Crystal record: Bi2SO5 (Aem2)

The starting structure is that of Bi2SeO5 (Aem2), with Se replaced by S.

We optimised the atoms and lattice with plane-wave PBE+D3(BJ) in our DFT code, keeping the symmetry. For comparison we relaxed it with the machine-learned potential MACE-MPA-0+D3(BJ).

Computing times, on virtual CPUs of a shared Intel Xeon (Granite Rapids) server
Method | k-points | One run
PBE+D3(BJ) (our DFT code) | 4×4×2 | 2.1 min on 4 CPUs
r2SCAN+D3(BJ)-ATM (our DFT code) | 4×4×2 | 3.8 min on 2 CPUs
HSE06@PBE (GPAW) | 2×2×1 | not given
MACE-MPA-0+D3(BJ) | n/a | 1.4 s on 1 CPU
One run is the wall time to compute the 32-atom cell from scratch, at fixed geometry with those k-points, plus any analysis of its bands, orbitals and charges, which differs between methods.

The formation energy's elemental references include the S8 molecule.

Orthorhombic, Aem2 (No. 39), with a = 11.259 Å, b = 16.274 Å, c = 5.501 Å
O 8d (0.1975, 0.1544, 0.784), 8d (0.4963, 0.1635, 0.238), 4c (0.3024, 1/4, 0.410), 8d (0.0890, 0.1490, 0.176), 8d (0.2672, 0.0630, 0.096), 4b (1/2, 0, 0.268)
S 8d (0.1484, 0.0928, 0.985)
Bi 4c (0.3830, 1/4, 0.029), 4c (0.1236, 1/4, 0.494), 8d (0.3868, 0.0852, 0.496)

S has 3 O at 1.55 to 1.59 Å.

At 0 K, PBE+D3(BJ) finds it unstable, with imaginary vibration at the zone centre (down to 26i cm⁻¹).

Property | Method and value
Formation energy (eV/atom) | PBE+D3(BJ) gives −1.324, MACE-MPA-0+D3(BJ) gives −1.535